Relaxed structures: Ga4TeSeS2

One point defect at a time was put into Ga4TeSeS2: Ga vacancy (site 3 of 4); Se-on-Ga antisite (site 3 of 4). The perfect cell has 32 atoms. Its lattice was held, and the atoms relaxed.

Ga4TeSeS2 (P3m1), relaxed in PBE+D3(BJ) (GPAW):
{"group": "P3m1", "cell": {"a": 3.775, "c": 15.86}, "sites": [["Ga", "1a", 0, 0, 0.6765], ["Ga", "1a", 0, 0, 0.8314], ["Ga", "1c", "2/3", "1/3", 0.1657], ["Ga", "1c", "2/3", "1/3", 0.3193], ["S", "1c", "2/3", "1/3", 0.6124], ["S", "1c", "2/3", "1/3", 0.8949], ["Se", "1a", 0, 0, 0.0909], ["Te", "1a", 0, 0, 0.4089]]}

A neutral Ga vacancy (site 3 of 4) in Ga4TeSeS2 (P3m1), 32-atom cell, spin-polarized, relaxed in PBE+D3(BJ) (GPAW):
{"group": "P3m1", "cell": {"a": 7.549, "c": 15.86}, "sites": [["Ga", "1a", 0, 0, 0.6352], ["Ga", "1b", "1/3", "2/3", 0.1609], ["Ga", "1b", "1/3", "2/3", 0.3155], ["Ga", "3d", 0.0141, 0.507, 0.6918], ["Ga", "3d", 0.3331, 0.1665, 0.1604], ["Ga", "3d", 0.3373, 0.1687, 0.3151], ["Ga", "3d", 0.5089, 0.0178, 0.8493], ["S", "1b", "1/3", "2/3", 0.6153], ["S", "1b", "1/3", "2/3", 0.8966], ["S", "3d", 0.3133, 0.1567, 0.8883], ["S", "3d", 0.3434, 0.1717, 0.6166], ["Se", "1a", 0, 0, 0.0865], ["Se", "3d", 0.5, 0, 0.0869], ["Te", "1a", 0, 0, 0.4058], ["Te", "3d", 0.0005, 0.5003, 0.4091]]}
